Relaxed structures: RbF

The crystal structure of RbF was changed from rocksalt to Pm-3m, wurtzite or zinc blende. The composition was held, and the atoms and the lattice relaxed within each structure's symmetry.

RbF (P63/mmc), relaxed in PBE (VASP):
{"group": "P6_3/mmc", "cell": {"a": 4.806, "c": 5.699}, "sites": [["F", "2c", "1/3", "2/3", 0.25], ["Rb", "2d", "1/3", "2/3", 0.75]]}
